Relaxed structures: CuInS2

In CuInS2, one In atom in 8 was replaced by Sb or Te. All runs used one cell of 32 atoms, in which the atoms and the lattice relaxed.

Sb substituting for In in CuInS2 (I-42d), 1 in 8, relaxed in r2SCAN:
{"group": "I-4", "cell": {"a": 7.845, "c": 22.348}, "sites": [["Cu", "4e", 0, 0, 0.2474], ["Cu", "4f", 0, 0.5, 0.0006], ["Cu", "8g", 0.248, 0.2488, 0.3744], ["In", "2b", 0, 0, 0.5], ["In", "2c", 0, 0.5, 0.25], ["In", "2d", 0, 0.5, 0.75], ["In", "8g", 0.2453, 0.2479, 0.6264], ["S", "8g", 0.0128, 0.7618, 0.1867], ["S", "8g", 0.0132, 0.2632, 0.4374], ["S", "8g", 0.0142, 0.2787, 0.9331], ["S", "8g", 0.0157, 0.7673, 0.6897], ["Sb", "2a", 0, 0, 0]]}

Sb substituting for In in CuInS2 (I-42d), 1 in 8, relaxed in PBEsol:
{"group": "I-4", "cell": {"a": 7.791, "c": 22.15}, "sites": [["Cu", "4e", 0, 0, 0.2477], ["Cu", "4f", 0, 0.5, 0.001], ["Cu", "8g", 0.2479, 0.249, 0.3744], ["In", "2b", 0, 0, 0.5], ["In", "2c", 0, 0.5, 0.25], ["In", "2d", 0, 0.5, 0.75], ["In", "8g", 0.2458, 0.2482, 0.6264], ["S", "8g", 0.0152, 0.7643, 0.1868], ["S", "8g", 0.0155, 0.2653, 0.4373], ["S", "8g", 0.0161, 0.2806, 0.9334], ["S", "8g", 0.0178, 0.7691, 0.6895], ["Sb", "2a", 0, 0, 0]]}

Sb substituting for In in CuInS2 (I-42d), 1 in 8, relaxed in r2SCAN+rVV10:
{"group": "I-4", "cell": {"a": 7.81, "c": 22.254}, "sites": [["Cu", "4e", 0, 0, 0.2472], ["Cu", "4f", 0, 0.5, 0.0008], ["Cu", "8g", 0.2477, 0.2487, 0.3743], ["In", "2b", 0, 0, 0.5], ["In", "2c", 0, 0.5, 0.25], ["In", "2d", 0, 0.5, 0.75], ["In", "8g", 0.2451, 0.248, 0.6264], ["S", "8g", 0.0132, 0.7621, 0.1866], ["S", "8g", 0.0136, 0.2636, 0.4374], ["S", "8g", 0.0147, 0.2794, 0.9331], ["S", "8g", 0.0163, 0.7679, 0.6898], ["Sb", "2a", 0, 0, 0]]}

Sb substituting for In in CuInS2 (I-42d), 1 in 8, relaxed in HSE06:
{"group": "I-4", "cell": {"a": 7.877, "c": 22.518}, "sites": [["Cu", "4e", 0, 0, 0.2471], ["Cu", "4f", 0, 0.5, 0.0008], ["Cu", "8g", 0.2476, 0.2489, 0.3742], ["In", "2b", 0, 0, 0.5], ["In", "2c", 0, 0.5, 0.25], ["In", "2d", 0, 0.5, 0.75], ["In", "8g", 0.2444, 0.2476, 0.6266], ["S", "8g", 0.0087, 0.7579, 0.1867], ["S", "8g", 0.0095, 0.2594, 0.4373], ["S", "8g", 0.0102, 0.2746, 0.9332], ["S", "8g", 0.0126, 0.7639, 0.6899], ["Sb", "2a", 0, 0, 0]]}

Sb substituting for In in CuInS2 (I-42d), 1 in 8, relaxed in HISS:
{"group": "I-4", "cell": {"a": 7.841, "c": 22.425}, "sites": [["Cu", "4e", 0, 0, 0.2469], ["Cu", "4f", 0, 0.5, 0.0008], ["Cu", "8g", 0.2476, 0.2488, 0.3741], ["In", "2b", 0, 0, 0.5], ["In", "2c", 0, 0.5, 0.25], ["In", "2d", 0, 0.5, 0.75], ["In", "8g", 0.2443, 0.2471, 0.6267], ["S", "8g", 0.0073, 0.7563, 0.1867], ["S", "8g", 0.0082, 0.2579, 0.4374], ["S", "8g", 0.0083, 0.2735, 0.9329], ["S", "8g", 0.0111, 0.7626, 0.69], ["Sb", "2a", 0, 0, 0]]}

Te substituting for In in CuInS2 (I-42d), 1 in 8, spin-polarized, relaxed in r2SCAN:
32
Lattice="5.5363 5.5585 0.0263 -5.5355 5.5578 0.0104 5.5519 0.0372 11.1799" pbc="T T T"
Cu 0.031 5.525 0.04
In -2.742 8.356 0.029
S 1.077 9.506 1.269
S -1.16 6.946 1.397
S 1.266 4.162 1.45
S 4.333 6.921 1.455
Te -3.275 5.947 2.476
Cu 0.011 2.784 2.918
In 2.767 5.576 2.854
Cu 0.016 8.263 2.865
S -1.398 4.033 4.157
S 4.205 4.053 4.229
S 1.41 7.091 4.277
S 1.315 1.774 4.473
In -0.051 5.506 5.567
Cu 2.862 8.402 5.591
Cu 2.839 2.908 5.724
In 5.525 5.589 5.691
S 4.034 1.412 7.005
S 7.091 4.169 6.996
S 1.548 4.261 7.072
S 3.984 6.975 7.071
In 5.573 2.781 8.403
Cu 8.289 5.585 8.362
In 5.563 8.362 8.417
Cu 2.785 5.6 8.48
S 4.187 4.321 9.818
S 6.935 6.786 9.79
S 4.132 9.916 9.751
S 1.402 6.83 9.855
In 8.357 8.291 11.193
Cu 5.503 11.098 11.174

Te substituting for In in CuInS2 (I-42d), 1 in 8, spin-polarized, relaxed in PBEsol:
32
Lattice="5.5041 5.5174 0.0172 -5.4914 5.5047 0.0193 5.4957 0.043 11.0671" pbc="T T T"
Cu 0.055 5.464 0.024
In -2.701 8.267 0.039
S 1.08 9.448 1.305
S 1.235 4.111 1.432
S -1.09 6.876 1.382
S 4.336 6.859 1.435
Te -3.22 5.913 2.491
In 2.746 5.528 2.818
Cu 0.003 2.746 2.855
Cu 0.014 8.192 2.853
S -1.422 4.005 4.063
S 4.163 3.983 4.185
S 1.405 7.054 4.243
S 1.263 1.782 4.442
In -0.066 5.46 5.499
Cu 2.835 8.35 5.518
In 5.466 5.532 5.639
Cu 2.804 2.883 5.662
S 3.967 1.398 6.932
S 7.065 4.14 6.926
S 1.542 4.227 6.993
S 3.919 6.936 6.986
In 5.526 2.757 8.316
Cu 8.229 5.547 8.281
In 5.517 8.298 8.33
Cu 2.753 5.565 8.382
S 4.147 4.322 9.708
S 6.888 6.723 9.696
S 4.107 9.858 9.67
S 1.384 6.738 9.769
In 8.298 8.249 11.084
Cu 5.474 11.007 11.081

Te substituting for In in CuInS2 (I-42d), 1 in 8, spin-polarized, relaxed in r2SCAN+rVV10:
32
Lattice="5.4959 5.5299 0.0496 -5.5002 5.5343 0.0147 5.5331 0.0623 11.1501" pbc="T T T"
Cu -0.016 5.5 0.078
In -2.72 8.314 0.059
S 1.038 9.407 1.244
S 1.259 4.154 1.456
S -1.211 6.872 1.471
S 4.319 6.892 1.472
Te -3.338 5.88 2.509
Cu 0.038 2.769 2.906
In 2.753 5.558 2.865
Cu 0.006 8.208 2.875
S -1.382 4.046 4.108
S 4.216 4.062 4.227
S 1.412 7.076 4.286
S 1.354 1.824 4.48
In -0.053 5.493 5.556
Cu 2.86 8.384 5.576
Cu 2.871 2.947 5.735
In 5.514 5.605 5.692
S 4.021 1.424 7.001
S 7.07 4.166 6.974
S 1.556 4.275 7.063
S 3.966 6.976 7.061
In 5.565 2.789 8.387
Cu 8.231 5.57 8.359
In 5.54 8.341 8.421
Cu 2.783 5.604 8.47
S 4.113 9.894 9.746
S 4.175 4.324 9.792
S 6.88 6.749 9.788
S 1.416 6.821 9.849
In 8.318 8.249 11.168
Cu 5.477 11.07 11.167
